Relaxed structures: Sr2MgIr4Sb3

In Sr2MgIr4Sb3, one Sb atom in 12 (5-fold site) was replaced by Sn or Pb. All runs used one cell of 40 atoms, in which the atoms and the lattice relaxed.

Sr2MgIr4Sb3 (P-4m2), relaxed in r2SCAN-L (VASP):
{"group": "P-4m2", "cell": {"a": 4.391, "c": 11.242}, "sites": [["Ir", "1c", 0.5, 0.5, 0.5], ["Ir", "1d", 0, 0, 0.5], ["Ir", "2g", 0, 0.5, 0.8655], ["Mg", "1a", 0, 0, 0], ["Sb", "1b", 0.5, 0.5, 0], ["Sb", "2g", 0, 0.5, 0.6334], ["Sr", "2g", 0, 0.5, 0.2479]]}

Sr2MgIr4Sb3 (P-4m2), relaxed in HSE06 (our DFT code):
{"group": "P-4m2", "cell": {"a": 4.355, "c": 11.168}, "sites": [["Ir", "1c", 0.5, 0.5, 0.5], ["Ir", "1d", 0, 0, 0.5], ["Ir", "2g", 0, 0.5, 0.8653], ["Mg", "1a", 0, 0, 0], ["Sb", "1b", 0.5, 0.5, 0], ["Sb", "2g", 0, 0.5, 0.6332], ["Sr", "2g", 0, 0.5, 0.2478]]}

Sn substituting for Sb (5-fold site) in Sr2MgIr4Sb3 (P-4m2), 1 in 12, relaxed in r2SCAN (our DFT code):
40
Lattice="8.7439 0 0 0 -8.7683 0 -4.372 -4.3841 -11.1917" pbc="T T T"
Mg 0 -13.143 -11.186
Sb -2.185 -10.96 -11.19
Sb 2.185 -10.96 -11.19
Mg 0 -8.778 -11.186
Sb -2.196 -6.576 -11.178
Sb 2.196 -6.576 -11.178
Ir -2.189 -8.771 -9.685
Ir 2.189 -8.771 -9.685
Ir -2.189 -4.381 -9.685
Ir 2.189 -4.381 -9.685
Sr 0 -10.96 -8.414
Sr 4.372 -10.96 -8.409
Sr 0 -6.576 -8.418
Sr 4.372 -6.576 -8.408
Sb -2.184 -8.768 -7.082
Sb 2.184 -8.768 -7.082
Sb -2.184 -4.384 -7.082
Sb 2.184 -4.384 -7.082
Ir -2.171 -10.96 -5.609
Ir 2.171 -10.96 -5.609
Ir 0 -8.763 -5.596
Ir 4.372 -8.749 -5.617
Ir -2.182 -6.576 -5.598
Ir 2.182 -6.576 -5.598
Ir 0 -4.39 -5.596
Ir 4.372 -4.403 -5.617
Sb 0 -6.576 -4.107
Sb 4.372 -6.576 -4.116
Sb 0 -2.192 -4.121
Sn 4.372 -2.192 -4.115
Sr 2.193 -8.771 -2.776
Sr 6.551 -8.771 -2.776
Sr 2.193 -4.382 -2.776
Sr 6.551 -4.382 -2.776
Ir 0 -6.576 -1.505
Ir 4.372 -6.576 -1.511
Ir 0 -2.192 -1.509
Ir 4.372 -2.192 -1.462
Mg 0 -8.766 -0.002
Mg 0 -4.386 -0.002

Sn substituting for Sb (5-fold site) in Sr2MgIr4Sb3 (P-4m2), 1 in 12, relaxed in PBEsol (our DFT code):
40
Lattice="8.6695 0 0 0 -8.6904 0 -4.3347 -4.3452 -11.1925" pbc="T T T"
Mg 0 -13.025 -11.186
Mg 0 -8.701 -11.186
Sb -2.178 -6.518 -11.178
Sb 2.178 -6.518 -11.178
Ir -2.171 -8.695 -9.677
Ir 2.171 -8.695 -9.677
Ir -2.171 -4.341 -9.677
Ir 2.171 -4.341 -9.677
Sr 0 -10.863 -8.415
Sr 4.335 -10.863 -8.414
Sr 0 -6.518 -8.423
Sr 4.335 -6.518 -8.409
Sb -2.166 -8.69 -7.087
Sb 2.166 -8.69 -7.087
Sb -2.166 -4.346 -7.087
Sb 2.166 -4.346 -7.087
Ir -2.156 -10.863 -5.61
Ir 2.156 -10.863 -5.61
Ir 0 -8.685 -5.596
Ir 4.335 -8.676 -5.617
Ir -2.163 -6.518 -5.599
Ir 2.163 -6.518 -5.599
Ir 0 -4.351 -5.596
Ir 4.335 -4.36 -5.617
Sb 0 -6.518 -4.102
Sb 4.335 -6.518 -4.114
Sb 0 -2.173 -4.117
Sn 4.335 -2.173 -4.102
Sr 2.174 -8.693 -2.773
Sr 6.495 -8.693 -2.773
Sr 2.174 -4.342 -2.773
Sr 6.495 -4.342 -2.773
Ir 0 -6.518 -1.514
Ir 4.335 -6.518 -1.523
Ir 0 -2.173 -1.52
Ir 4.335 -2.173 -1.469
Mg 0 -8.689 -0.003
Sb 2.169 -6.518 -0.001
Sb 6.501 -6.518 -0.001
Mg 0 -4.347 -0.003

Sn substituting for Sb (5-fold site) in Sr2MgIr4Sb3 (P-4m2), 1 in 12, relaxed in r2SCAN-L (VASP):
40
Lattice="8.7761 0 0 0 -8.7997 0 -4.3881 -4.3998 -11.2449" pbc="T T T"
Mg 0 -13.186 -11.241
Sb -2.193 -11 -11.243
Sb 2.193 -11 -11.243
Mg 0 -8.814 -11.241
Sb -2.204 -6.6 -11.231
Sb 2.204 -6.6 -11.231
Ir -2.196 -8.803 -9.733
Ir 2.196 -8.803 -9.733
Ir -2.196 -4.397 -9.733
Ir 2.196 -4.397 -9.733
Sr 0 -11 -8.452
Sr 0 -6.6 -8.458
Sr 4.388 -11 -8.446
Sr 4.388 -6.6 -8.446
Sb -2.192 -8.799 -7.12
Sb 2.192 -8.799 -7.12
Sb -2.192 -4.4 -7.12
Sb 2.192 -4.4 -7.12
Ir -2.178 -11 -5.636
Ir 2.178 -11 -5.636
Ir 0 -8.794 -5.622
Ir 4.388 -8.78 -5.644
Ir -2.19 -6.6 -5.625
Ir 2.19 -6.6 -5.625
Ir 0 -4.405 -5.622
Ir 4.388 -4.42 -5.644
Sb 0 -6.6 -4.122
Sb 4.388 -6.6 -4.132
Sb 0 -2.2 -4.135
Sn 4.388 -2.2 -4.132
Sr 2.199 -8.801 -2.79
Sr 6.577 -8.801 -2.79
Sr 2.199 -4.399 -2.79
Sr 6.577 -4.399 -2.79
Ir 0 -6.6 -1.51
Ir 4.388 -6.6 -1.518
Ir 0 -2.2 -1.513
Ir 4.388 -2.2 -1.468
Mg 0 -8.797 0
Mg 0 -4.403 0

Sn substituting for Sb (5-fold site) in Sr2MgIr4Sb3 (P-4m2), 1 in 12, relaxed in HSE06 (our DFT code):
40
Lattice="8.6961 0 0 0 -8.742 0 -4.348 -4.371 -11.1695" pbc="T T T"
Mg 0 -13.102 -11.163
Sb -2.173 -10.928 -11.163
Sb 2.173 -10.928 -11.163
Mg 0 -8.753 -11.163
Sb -2.184 -6.557 -11.15
Sb 2.184 -6.557 -11.15
Ir -2.177 -8.745 -9.666
Ir 2.177 -8.745 -9.666
Ir -2.177 -4.369 -9.666
Ir 2.177 -4.369 -9.666
Sr 0 -10.928 -8.396
Sr 4.348 -10.928 -8.39
Sr 0 -6.557 -8.399
Sr 4.348 -6.557 -8.389
Sb -2.173 -8.741 -7.07
Sb 2.173 -8.741 -7.07
Sb -2.173 -4.372 -7.07
Sb 2.173 -4.372 -7.07
Ir -2.156 -10.928 -5.602
Ir 2.156 -10.928 -5.602
Ir 0 -8.737 -5.585
Ir 4.348 -8.721 -5.607
Ir -2.171 -6.557 -5.588
Ir 2.171 -6.557 -5.588
Ir 0 -4.376 -5.585
Ir 4.348 -4.392 -5.607
Sb 0 -6.557 -4.101
Sb 4.348 -6.557 -4.109
Sb 0 -2.186 -4.115
Sn 4.348 -2.186 -4.108
Sr 2.181 -8.742 -2.772
Sr 6.516 -8.742 -2.772
Sr 2.181 -4.371 -2.772
Sr 6.516 -4.371 -2.772
Ir 0 -6.557 -1.502
Ir 4.348 -6.557 -1.508
Ir 0 -2.186 -1.507
Ir 4.348 -2.186 -1.454
Mg 0 -8.739 -0.003
Mg 0 -4.374 -0.003

Pb substituting for Sb (5-fold site) in Sr2MgIr4Sb3 (P-4m2), 1 in 12, relaxed in r2SCAN (our DFT code):
40
Lattice="8.7587 0 0 0 -8.7722 0 -4.3794 -4.3861 -11.2203" pbc="T T T"
Mg 0 -13.132 -11.195
Mg 0 -8.799 -11.195
Sb -2.216 -6.579 -11.189
Sb 2.216 -6.579 -11.189
Ir -2.201 -8.784 -9.711
Ir 2.201 -8.784 -9.711
Ir -2.201 -4.374 -9.711
Ir 2.201 -4.374 -9.711
Sr 0 -6.579 -8.45
Sr 0 -10.965 -8.434
Sr 4.379 -10.965 -8.425
Sr 4.379 -6.579 -8.428
Sb -2.185 -8.768 -7.106
Sb 2.185 -8.768 -7.106
Sb -2.185 -4.39 -7.106
Sb 2.185 -4.39 -7.106
Ir -2.139 -10.965 -5.657
Ir 2.139 -10.965 -5.657
Ir 4.379 -8.717 -5.664
Ir 4.379 -4.441 -5.664
Ir 0 -8.771 -5.613
Ir -2.19 -6.579 -5.617
Ir 2.19 -6.579 -5.617
Ir 0 -4.387 -5.613
Sb 0 -6.579 -4.136
Sb 4.379 -6.579 -4.123
Sb 0 -2.193 -4.128
Pb 4.379 -2.193 -4.088
Sr 2.189 -8.764 -2.776
Sr 6.57 -8.764 -2.776
Sr 2.189 -4.395 -2.776
Sr 6.57 -4.395 -2.776
Ir 0 -6.579 -1.528
Ir 4.379 -6.579 -1.517
Ir 0 -2.193 -1.515
Ir 4.379 -2.193 -1.368
Mg 0 -8.763 -0.007
Sb 2.186 -6.579 -0.007
Sb 6.572 -6.579 -0.007
Mg 0 -4.395 -0.007

Pb substituting for Sb (5-fold site) in Sr2MgIr4Sb3 (P-4m2), 1 in 12, relaxed in PBEsol (our DFT code):
40
Lattice="8.6844 0 0 0 -8.696 0 -4.3422 -4.348 -11.2181" pbc="T T T"
Mg 0 -13.017 -11.191
Mg 0 -8.723 -11.191
Sb -2.199 -6.522 -11.185
Sb 2.199 -6.522 -11.185
Ir -2.183 -8.711 -9.7
Ir 2.183 -8.711 -9.7
Ir -2.183 -4.333 -9.7
Ir 2.183 -4.333 -9.7
Sr 0 -6.522 -8.454
Sr 0 -10.87 -8.433
Sr 4.342 -10.87 -8.426
Sr 4.342 -6.522 -8.425
Sb -2.165 -8.691 -7.109
Sb 2.165 -8.691 -7.109
Sb -2.165 -4.353 -7.109
Sb 2.165 -4.353 -7.109
Ir -2.128 -10.87 -5.655
Ir 2.128 -10.87 -5.655
Ir 4.342 -8.65 -5.661
Ir 4.342 -4.394 -5.661
Ir 0 -8.694 -5.612
Ir -2.17 -6.522 -5.616
Ir 2.17 -6.522 -5.616
Ir 0 -4.35 -5.612
Sb 0 -6.522 -4.129
Sb 4.342 -6.522 -4.123
Sb 0 -2.174 -4.125
Pb 4.342 -2.174 -4.074
Sr 2.169 -8.687 -2.772
Sr 6.515 -8.687 -2.772
Sr 2.169 -4.357 -2.772
Sr 6.515 -4.357 -2.772
Ir 0 -6.522 -1.536
Ir 4.342 -6.522 -1.529
Ir 0 -2.174 -1.526
Ir 4.342 -2.174 -1.379
Mg 0 -8.688 -0.008
Sb 2.168 -6.522 -0.009
Sb 6.516 -6.522 -0.009
Mg 0 -4.356 -0.008

Pb substituting for Sb (5-fold site) in Sr2MgIr4Sb3 (P-4m2), 1 in 12, relaxed in r2SCAN-L (VASP):
40
Lattice="8.7923 0 0 0 -8.8061 0 -4.3962 -4.403 -11.2709" pbc="T T T"
Mg 0 -13.177 -11.252
Mg 0 -8.838 -11.252
Sb -2.226 -6.605 -11.239
Sb 2.226 -6.605 -11.239
Ir -2.207 -8.818 -9.757
Ir 2.207 -8.818 -9.757
Ir -2.207 -4.391 -9.757
Ir 2.207 -4.391 -9.757
Sr 0 -11.008 -8.47
Sr 4.396 -11.008 -8.457
Sr 0 -6.605 -8.491
Sr 4.396 -6.605 -8.463
Sb -2.191 -8.8 -7.142
Sb 2.191 -8.8 -7.142
Sb -2.191 -4.409 -7.142
Sb 2.191 -4.409 -7.142
Ir -2.143 -11.008 -5.686
Ir 2.143 -11.008 -5.686
Ir 4.396 -8.747 -5.694
Ir 4.396 -4.462 -5.694
Ir 0 -8.804 -5.636
Ir -2.196 -6.605 -5.641
Ir 2.196 -6.605 -5.641
Ir 0 -4.405 -5.636
Sb 0 -6.605 -4.148
Sb 4.396 -6.605 -4.139
Sb 0 -2.202 -4.14
Pb 4.396 -2.202 -4.108
Sr 2.194 -8.795 -2.788
Sr 6.599 -8.795 -2.788
Sr 2.194 -4.415 -2.788
Sr 6.599 -4.415 -2.788
Ir 0 -6.605 -1.531
Ir 4.396 -6.605 -1.524
Ir 0 -2.202 -1.517
Ir 4.396 -2.202 -1.37
Mg 0 -8.794 -0.002
Sb 2.195 -6.605 -0.006
Sb 6.597 -6.605 -0.006
Mg 0 -4.416 -0.002

Pb substituting for Sb (5-fold site) in Sr2MgIr4Sb3 (P-4m2), 1 in 12, relaxed in HSE06 (our DFT code):
40
Lattice="8.7132 0 0 0 -8.742 0 -4.3566 -4.371 -11.1971" pbc="T T T"
Mg 0 -13.085 -11.171
Mg 0 -8.77 -11.171
Sb -2.206 -6.557 -11.161
Sb 2.206 -6.557 -11.161
Ir -2.19 -8.754 -9.691
Ir 2.19 -8.754 -9.691
Ir -2.19 -4.359 -9.691
Ir 2.19 -4.359 -9.691
Sr 0 -10.928 -8.415
Sr 4.357 -10.928 -8.407
Sr 0 -6.557 -8.429
Sr 4.357 -6.557 -8.406
Sb -2.174 -8.738 -7.092
Sb 2.174 -8.738 -7.092
Sb -2.174 -4.375 -7.092
Sb 2.174 -4.375 -7.092
Ir 4.357 -8.69 -5.651
Ir 4.357 -4.423 -5.651
Ir -2.13 -10.928 -5.646
Ir 2.13 -10.928 -5.646
Ir 0 -8.741 -5.603
Ir -2.178 -6.557 -5.606
Ir 2.178 -6.557 -5.606
Ir 0 -4.372 -5.603
Sb 0 -6.556 -4.129
Sb 4.357 -6.557 -4.119
Sb 0 -2.186 -4.123
Pb 4.357 -2.185 -4.077
Sr 2.176 -8.731 -2.772
Sr 6.537 -8.731 -2.772
Sr 2.176 -4.382 -2.772
Sr 6.537 -4.382 -2.772
Ir 0 -6.557 -1.526
Ir 4.357 -6.557 -1.515
Ir 0 -2.185 -1.514
Ir 4.357 -2.186 -1.361
Mg 0 -8.733 -0.008
Sb 2.175 -6.557 -0.004
Sb 6.538 -6.557 -0.004
Mg 0 -4.38 -0.008
